Relaxed structures: Ti3Nb3GeSi2

The outermost plane of Si on both faces of a (10-10) film of Ti3Nb3GeSi2 was replaced by Sn, Pt or Pb. The film has 18 atoms in its cell. They relaxed, at the in-plane lattice that an earlier step gave it.

A (10-10) film of Ti3Nb3GeSi2, about 12 Å thick (on the ordered crystal's own axes), relaxed in PBEsol:
18
Lattice="6.8143 0 0 0 3.519 0 0 0 23.8233" pbc="T T F"
Nb 4.944 1.76 6.779
Si 0.082 0 7.082
Ti 2.63 0 7.15
Ge 3.294 1.76 8.848
Ti 5.119 0 8.923
Nb 0.59 1.76 9.097
Ti 2.494 0 10.448
Si 6.756 0 10.957
Nb 4.755 1.76 11.384
Nb 1.348 1.76 12.44
Si 3.349 0 12.867
Ti 5.901 0 13.375
Nb 3.998 1.76 14.727
Ti 1.712 0 14.9
Ge 6.702 1.76 14.975
Si 3.489 0 16.741
Ti 6.037 0 16.673
Nb 1.537 1.76 17.045

A (10-10) film of Ti3Nb3GeSi2, about 12 Å thick (on the ordered crystal's own axes), with Sn for the outermost Si, relaxed in PBEsol:
18
Lattice="6.8143 0 0 0 3.519 0 0 0 23.2669" pbc="T T F"
Sn 0.111 0 6.328
Nb 4.721 1.76 6.398
Ti 2.706 0 6.96
Ti 5.191 0 8.585
Ge 3.364 1.76 8.651
Nb 0.605 1.76 8.846
Ti 2.464 0 10.162
Si 6.743 0 10.685
Nb 4.76 1.76 11.103
Nb 1.353 1.76 12.164
Si 3.335 0 12.582
Ti 5.871 0 13.105
Nb 4.012 1.76 14.421
Ge 6.771 1.76 14.616
Ti 1.784 0 14.682
Ti 6.113 0 16.307
Sn 3.518 0 16.939
Nb 1.314 1.76 16.869

A (10-10) film of Ti3Nb3GeSi2, about 12 Å thick (on the ordered crystal's own axes), with Pt for the outermost Si, relaxed in PBEsol:
18
Lattice="6.8143 0 0 0 3.519 0 0 0 23.2669" pbc="T T F"
Nb 4.853 1.76 6.464
Pt 0.009 0 6.66
Ti 2.539 0 6.99
Ti 5.178 0 8.626
Ge 3.37 1.76 8.624
Nb 0.633 1.76 8.791
Ti 2.516 0 10.182
Si 6.783 0 10.668
Nb 4.783 1.76 11.116
Nb 1.376 1.76 12.151
Si 3.375 0 12.599
Ti 5.923 0 13.085
Nb 4.041 1.76 14.476
Ti 1.771 0 14.641
Ge 6.777 1.76 14.643
Ti 5.946 0 16.277
Pt 3.416 0 16.607
Nb 1.446 1.76 16.803

A (10-10) film of Ti3Nb3GeSi2, about 12 Å thick (on the ordered crystal's own axes), with Pb for the outermost Si, relaxed in PBEsol:
18
Lattice="6.8143 0 0 0 3.519 0 0 0 23.2669" pbc="T T F"
Pb 0.099 0 6.076
Nb 4.626 1.76 6.396
Ti 2.635 0 7.059
Ti 5.233 0 8.529
Ge 3.414 1.76 8.701
Nb 0.639 1.76 8.835
Ti 2.477 0 10.181
Si 6.757 0 10.664
Nb 4.783 1.76 11.114
Nb 1.376 1.76 12.153
Si 3.35 0 12.603
Ti 5.884 0 13.086
Nb 4.046 1.76 14.432
Ge 0.007 1.76 14.566
Ti 1.826 0 14.738
Ti 6.042 0 16.208
Nb 1.219 1.76 16.871
Pb 3.506 0 17.19
